Relaxed structures: AlNbAs2Br2

In AlNbAs2Br2, every Br atom was replaced by Cl or I. Each began in the structure of AlNbAs2Br2, and the atoms and the lattice relaxed within its symmetry.

AlNbAs2Br2 (P2/m), unstable to distortion according to a learned potential, relaxed in PBE+D3(BJ) (VASP):
{"group": "P2/m", "cell": {"a": 6.257, "b": 3.136, "c": 6.769, "beta": 96.14}, "sites": [["Al", "1a", 0, 0, 0], ["As", "2n", 0.2563, 0.5, 0.8374], ["Br", "2m", 0.2732, 0, 0.3392], ["Nb", "1f", 0, 0.5, 0.5]]}

AlNbAs2I2 (P2/m), unstable to distortion according to a learned potential, relaxed in PBE+D3(BJ) (VASP):
{"group": "P2/m", "cell": {"a": 6.171, "b": 3.757, "c": 6.619, "beta": 100.76}, "sites": [["Al", "1a", 0, 0, 0], ["As", "2n", 0.206, 0.5, 0.1983], ["I", "2m", 0.3131, 0, 0.7036], ["Nb", "1f", 0, 0.5, 0.5]]}

AlNbAs2Cl2 (P2/m), held on the lattice of AlNbAs2Br2, relaxed in r2SCAN+D3(BJ) (VASP):
{"group": "P2/m", "cell": {"a": 6.437, "b": 3.171, "c": 6.79, "beta": 93.7}, "sites": [["Al", "1a", 0, 0, 0], ["As", "2n", 0.2412, 0.5, 0.8296], ["Cl", "2m", 0.2467, 0, 0.3451], ["Nb", "1f", 0, 0.5, 0.5]]}

AlNbAs2Cl2 (P2/m), held on the lattice of AlNbAs2Br2, relaxed in PBE+D3(BJ) (VASP):
{"group": "P2/m", "cell": {"a": 6.256, "b": 3.136, "c": 6.77, "beta": 96.1}, "sites": [["Al", "1a", 0, 0, 0], ["As", "2n", 0.2574, 0.5, 0.8387], ["Cl", "2m", 0.2511, 0, 0.3469], ["Nb", "1f", 0, 0.5, 0.5]]}
